Relaxed structures: Cu3AsS4

In Cu3AsS4, one As atom in 4 was replaced by Ti or Bi. All runs used one cell of 32 atoms, in which the atoms and the lattice relaxed.

Cu3AsS4 (Pmn21), relaxed in r2SCAN+D3(BJ):
{"group": "Pmn2_1", "cell": {"a": 7.324, "b": 6.365, "c": 6.093}, "sites": [["As", "2a", 0, 0.83, 0.4996], ["Cu", "2a", 0, 0.1594, 0.0016], ["Cu", "4b", 0.2492, 0.3282, 0.5069], ["S", "2a", 0, 0.1582, 0.373], ["S", "2a", 0, 0.8268, 0.8665], ["S", "4b", 0.2495, 0.6622, 0.3763]]}

Ti substituting for As in Cu3AsS4 (Pmn21), 1 in 4, relaxed in r2SCAN:
32
Lattice="0 6.402 6.153 0 -6.4006 6.1517 7.3743 0.0007 6.1524" pbc="T T T"
Ti 0 1.124 3.099
S 0 -1.029 3.871
S 1.888 2.17 3.868
Cu 1.842 -4.304 6.081
Cu 0 -1.075 6.142
Cu 1.862 2.124 6.141
Cu 0 5.395 6.116
As 3.688 -1.082 6.151
S 1.863 -2.176 6.927
S 5.536 -2.139 6.928
S 3.698 1.031 6.936
S 1.838 4.262 6.929
S 0 -5.284 6.962
S 0 1.089 6.953
Cu 3.68 -5.387 9.194
Cu 1.853 -2.108 9.194
Cu 5.539 -2.1 9.199
Cu 3.694 1.014 9.195
As 0 1.083 9.214
Cu 1.835 4.301 9.199
Cu 5.521 4.293 9.194
S 5.536 -4.26 9.966
S 3.7 -1.094 10.049
S 0 -1.033 9.988
S 1.838 2.141 9.967
S 5.486 2.171 10.02
S 3.674 5.307 10.05
Cu 5.532 -4.303 12.233
As 3.686 -1.081 12.303
Cu 5.512 2.124 12.293
S 5.511 -2.176 13.08
S 3.676 1.032 13.088

Ti substituting for As in Cu3AsS4 (Pmn21), 1 in 4, relaxed in PBEsol:
32
Lattice="0 6.3457 6.1076 0 -6.3433 6.1051 7.3187 0.0012 6.1064" pbc="T T T"
Ti 0 1.121 3.081
S 0 -1.026 3.847
S 1.888 2.153 3.846
Cu 1.827 -4.267 6.033
Cu 0 -1.069 6.099
As 3.66 -1.068 6.104
Cu 1.847 2.106 6.097
Cu 0 5.343 6.071
S 0 -5.242 6.902
S 1.822 -2.171 6.883
S 5.52 -2.13 6.885
S 0 1.074 6.868
S 3.672 1.056 6.893
S 1.799 4.214 6.887
Cu 3.658 -5.338 9.126
Cu 1.835 -2.091 9.123
Cu 5.5 -2.079 9.129
Cu 3.66 1.007 9.127
As 0 1.072 9.144
Cu 1.819 4.266 9.13
Cu 5.483 4.254 9.124
S 5.472 -4.207 9.9
S 0 -1.053 9.926
S 3.67 -1.084 9.942
S 1.846 2.137 9.902
S 3.649 5.26 9.943
S 5.43 2.155 9.952
Cu 5.492 -4.266 12.14
As 3.659 -1.067 12.21
Cu 5.471 2.107 12.204
S 5.496 -2.17 12.989
S 3.646 1.058 12.999

Ti substituting for As in Cu3AsS4 (Pmn21), 1 in 4, relaxed in r2SCAN+D3(BJ):
32
Lattice="0 6.3609 6.1229 0 -6.3573 6.1192 7.3206 0.0018 6.1211" pbc="T T T"
Ti 0 1.118 3.087
S 0 -1.027 3.859
S 1.879 2.161 3.853
Cu 1.828 -4.276 6.043
Cu 0 -1.072 6.114
As 3.66 -1.073 6.119
Cu 1.849 2.11 6.111
Cu 0 5.36 6.08
S 0 -5.249 6.926
S 1.848 -2.167 6.895
S 5.499 -2.125 6.894
S 3.673 1.029 6.903
S 0 1.079 6.917
S 1.822 4.234 6.896
Cu 3.654 -5.35 9.143
Cu 1.842 -2.089 9.144
Cu 5.5 -2.083 9.148
Cu 3.667 1.009 9.145
Cu 1.821 4.276 9.15
Cu 5.479 4.27 9.146
As 0 1.078 9.166
S 5.492 -4.228 9.915
S 0 -1.028 9.939
S 1.829 2.132 9.916
S 3.675 -1.083 9.998
S 5.441 2.163 9.974
S 3.646 5.276 10
Cu 5.492 -4.274 12.164
As 3.66 -1.072 12.24
Cu 5.472 2.112 12.232
S 5.473 -2.165 13.016
S 3.648 1.031 13.024

Bi substituting for As in Cu3AsS4 (Pmn21), 1 in 4, relaxed in r2SCAN:
32
Lattice="0 6.4631 6.1864 0 -6.4693 6.193 7.4502 -0.0031 6.1897" pbc="T T T"
Bi 0 1.08 3.085
S 0 -1.323 4.005
S 2.085 2.318 3.976
Cu 1.893 -4.317 6.078
Cu 0 5.409 6.097
As 3.726 -1.087 6.202
Cu 1.892 2.152 6.222
Cu 0 -1.093 6.25
S 0 -5.335 6.699
S 1.913 -2.206 6.986
S 5.591 -2.142 6.981
S 3.754 1.024 6.991
S 0 1.103 6.983
S 1.859 4.324 6.977
Cu 3.712 -5.442 9.268
Cu 5.579 -2.171 9.263
Cu 1.925 -2.082 9.267
Cu 3.738 1.024 9.265
As 0 1.077 9.262
Cu 1.872 4.295 9.26
Cu 5.525 4.384 9.264
S 5.571 -4.343 9.989
S 0 -1.072 9.987
S 1.879 2.123 9.986
S 3.775 -1.084 10.119
S 3.675 5.382 10.116
S 5.366 2.315 10.165
Cu 5.557 -4.321 12.268
As 3.724 -1.09 12.392
Cu 5.558 2.149 12.412
S 5.538 -2.209 13.176
S 3.696 1.021 13.18

Bi substituting for As in Cu3AsS4 (Pmn21), 1 in 4, relaxed in PBEsol:
32
Lattice="0 6.4064 6.1497 0 -6.4082 6.1517 7.392 -0.0009 6.1507" pbc="T T T"
Bi 0 1.08 3.054
S 0 -1.329 3.995
S 2.094 2.31 3.976
Cu 1.885 -4.272 6.039
Cu 0 5.34 6.06
Cu 0 -1.088 6.222
As 3.695 -1.074 6.157
Cu 1.874 2.134 6.2
S 0 -5.298 6.602
S 0 1.085 6.914
S 1.813 4.275 6.95
S 1.862 -2.199 6.956
S 5.579 -2.133 6.951
S 3.728 1.059 6.953
Cu 3.67 -5.393 9.193
Cu 1.904 -2.063 9.204
Cu 5.536 -2.144 9.206
Cu 3.722 1.014 9.192
As 0 1.078 9.219
Cu 1.856 4.264 9.205
Cu 5.488 4.345 9.203
S 5.483 -4.284 9.935
S 0 -1.098 9.937
S 1.909 2.124 9.934
S 3.745 -1.067 10.009
S 3.647 5.341 10.008
S 5.298 2.309 10.127
Cu 5.507 -4.273 12.189
As 3.697 -1.075 12.308
Cu 5.518 2.133 12.35
S 5.53 -2.2 13.107
S 3.664 1.058 13.104

Bi substituting for As in Cu3AsS4 (Pmn21), 1 in 4, relaxed in r2SCAN+D3(BJ):
32
Lattice="0 6.4196 6.1501 0 -6.4249 6.1556 7.4014 -0.0026 6.1528" pbc="T T T"
Bi 0 1.068 3.071
S 2.064 2.302 3.946
S 0 -1.313 3.982
Cu 1.886 -4.29 6.04
Cu 0 5.376 6.066
Cu 0 -1.081 6.217
As 3.701 -1.079 6.166
Cu 1.879 2.135 6.181
S 0 -5.292 6.673
S 1.897 -2.191 6.944
S 5.557 -2.129 6.936
S 0 1.098 6.943
S 1.845 4.293 6.933
S 3.727 1.019 6.95
Cu 3.69 -5.409 9.215
Cu 5.542 -2.154 9.2
Cu 1.909 -2.062 9.207
Cu 3.711 1.013 9.212
As 0 1.07 9.208
Cu 1.859 4.268 9.197
Cu 5.492 4.36 9.204
S 5.535 -4.31 9.932
S 0 -1.063 9.935
S 1.866 2.112 9.929
S 3.75 -1.081 10.062
S 5.337 2.299 10.099
S 3.652 5.341 10.059
Cu 5.515 -4.292 12.193
As 3.701 -1.081 12.319
Cu 5.523 2.133 12.334
S 5.504 -2.193 13.096
S 3.674 1.016 13.103
